Relaxed structures: TaVSi

Films of TaVSi with (001) faces were cut to different thicknesses. Each has the bulk's composition, and bare surfaces. Indices refer to the conventional cell of the ordered crystal (Pnma). The in-plane lattice was held at the bulk's, and all atoms relaxed.

The (001) surface of TaVSi (Pnma), 3.9 Å film, relaxed in r2SCAN:
6
Lattice="6.525 0 0 0 3.3816 0 0 0 15.615" pbc="T T F"
Si 4.891 0.845 6.559
Ta 2.923 2.536 6.716
V 0.872 0.845 7.421
V 5.653 2.536 8.194
Ta 3.602 0.845 8.899
Si 1.634 2.536 9.056

The (001) surface of TaVSi (Pnma), 3.9 Å film, relaxed in PBEsol:
6
Lattice="6.5159 0 0 0 3.3549 0 0 0 15.615" pbc="T T F"
Si 4.896 0.839 6.548
Ta 2.912 2.516 6.739
V 0.867 0.839 7.42
V 5.649 2.516 8.195
Ta 3.604 0.839 8.876
Si 1.62 2.516 9.067

The (001) surface of TaVSi (Pnma), 7.8 Å film, relaxed in r2SCAN:
12
Lattice="6.525 0 0 0 3.3816 0 0 0 19.5336" pbc="T T F"
Si 4.869 0.845 6.627
Ta 2.945 2.536 6.724
V 0.903 0.845 7.336
V 5.708 2.536 8.202
Si 1.597 2.536 8.94
Ta 3.553 0.845 9.119
Ta 0.29 0.845 10.415
Si 4.86 2.536 10.594
V 2.446 2.536 11.331
V 4.166 0.845 12.198
Ta 6.207 2.536 12.809
Si 1.607 0.845 12.907

The (001) surface of TaVSi (Pnma), 7.8 Å film, relaxed in PBEsol:
12
Lattice="6.5159 0 0 0 3.3549 0 0 0 19.5336" pbc="T T F"
Si 4.867 0.839 6.622
Ta 2.932 2.516 6.742
V 0.896 0.839 7.345
V 5.711 2.516 8.211
Si 1.594 2.516 8.948
Ta 3.548 0.839 9.113
Ta 0.29 0.839 10.42
Si 4.852 2.516 10.586
V 2.453 2.516 11.323
V 4.154 0.839 12.188
Ta 6.19 2.516 12.792
Si 1.609 0.839 12.911

The (001) surface of TaVSi (Pnma), 11.8 Å film, relaxed in r2SCAN:
18
Lattice="6.525 0 0 0 3.3816 0 0 0 23.4523" pbc="T T F"
Si 4.853 0.845 6.619
Ta 2.93 2.536 6.714
V 0.874 0.845 7.328
V 5.681 2.536 8.202
Si 1.576 2.536 8.911
Ta 3.541 0.845 9.103
Ta 0.295 0.845 10.409
Si 4.866 2.536 10.612
V 2.412 2.536 11.261
V 4.113 0.845 12.191
Si 1.659 0.845 12.84
Ta 6.231 2.536 13.043
Ta 2.984 2.536 14.349
Si 4.949 0.845 14.541
V 0.845 0.845 15.25
V 5.651 2.536 16.125
Ta 3.595 0.845 16.738
Si 1.672 2.536 16.834

The (001) surface of TaVSi (Pnma), 11.8 Å film, relaxed in PBEsol:
18
Lattice="6.5159 0 0 0 3.3549 0 0 0 23.4523" pbc="T T F"
Si 4.842 0.839 6.621
Ta 2.909 2.516 6.738
V 0.859 0.839 7.348
V 5.672 2.516 8.218
Si 1.567 2.516 8.928
Ta 3.532 0.839 9.109
Ta 0.287 0.839 10.422
Si 4.854 2.516 10.615
V 2.413 2.516 11.26
V 4.103 0.839 12.192
Si 1.662 0.839 12.837
Ta 6.229 2.516 13.03
Ta 2.983 2.516 14.343
Si 4.949 0.839 14.524
V 0.844 0.839 15.234
V 5.657 2.516 16.105
Ta 3.607 0.839 16.714
Si 1.674 2.516 16.831

The (001) surface of TaVSi (Pnma), 15.7 Å film, relaxed in r2SCAN:
24
Lattice="6.525 0 0 0 3.3816 0 0 0 27.371" pbc="T T F"
Si 4.865 0.845 6.615
Ta 2.941 2.536 6.704
V 0.886 0.845 7.316
V 5.693 2.536 8.197
Si 1.588 2.536 8.901
Ta 3.554 0.845 9.096
Ta 0.301 0.845 10.4
Si 4.876 2.536 10.605
V 2.426 2.536 11.25
V 4.123 0.845 12.191
Si 1.665 0.845 12.808
Ta 6.232 2.536 13.034
Ta 2.97 2.536 14.337
Si 4.927 0.845 14.563
V 0.861 0.845 15.18
V 5.688 2.536 16.121
Si 1.614 2.536 16.766
Ta 3.563 0.845 16.971
Ta 0.292 0.845 18.275
Si 4.85 2.536 18.47
V 2.431 2.536 19.174
V 4.149 0.845 20.055
Ta 6.203 2.536 20.667
Si 1.602 0.845 20.756

The (001) surface of TaVSi (Pnma), 15.7 Å film, relaxed in PBEsol:
24
Lattice="6.5159 0 0 0 3.3549 0 0 0 27.371" pbc="T T F"
Si 4.856 0.839 6.628
Ta 2.924 2.516 6.736
V 0.875 0.839 7.345
V 5.689 2.516 8.221
Si 1.582 2.516 8.926
Ta 3.55 0.839 9.112
Ta 0.298 0.839 10.421
Si 4.868 2.516 10.616
V 2.431 2.516 11.257
V 4.118 0.839 12.201
Si 1.671 0.839 12.814
Ta 6.233 2.516 13.031
Ta 2.975 2.516 14.34
Si 4.929 0.839 14.557
V 0.86 0.839 15.17
V 5.688 2.516 16.114
Si 1.61 2.516 16.755
Ta 3.556 0.839 16.95
Ta 0.292 0.839 18.259
Si 4.84 2.516 18.445
V 2.431 2.516 19.15
V 4.133 0.839 20.026
Ta 6.182 2.516 20.635
Si 1.598 0.839 20.743
